Relaxed structures: Ce2Pd2In

Films of Ce2Pd2In with (100) faces were cut to different thicknesses. Each has the bulk's composition, and bare surfaces. The in-plane lattice was held at the bulk's, and all atoms relaxed.

The (100) surface of Ce2Pd2In (P4/mbm), 3.8 Å film, spin-polarized, relaxed in PBEsol:
5
Lattice="7.6801 0 0 0 3.765 0 0 0 15.6798" pbc="T T F"
Ce 6.54 0 6.503
Pd 1.231 1.883 7.168
In 3.84 1.883 7.84
Pd 6.449 1.883 8.512
Ce 1.14 0 9.177

The (100) surface of Ce2Pd2In (P4/mbm), 7.7 Å film, spin-polarized, relaxed in PBEsol:
10
Lattice="7.6801 0 0 0 3.765 0 0 0 19.5191" pbc="T T F"
In 3.836 1.883 6.592
Ce 0.005 0 6.823
Pd 1.478 1.883 8.378
Pd 6.202 1.883 8.372
Ce 3.839 0 9.157
Ce 7.679 0 10.362
Pd 2.362 1.883 11.147
Pd 5.318 1.883 11.141
Ce 3.845 0 12.696
In 7.676 1.883 12.927
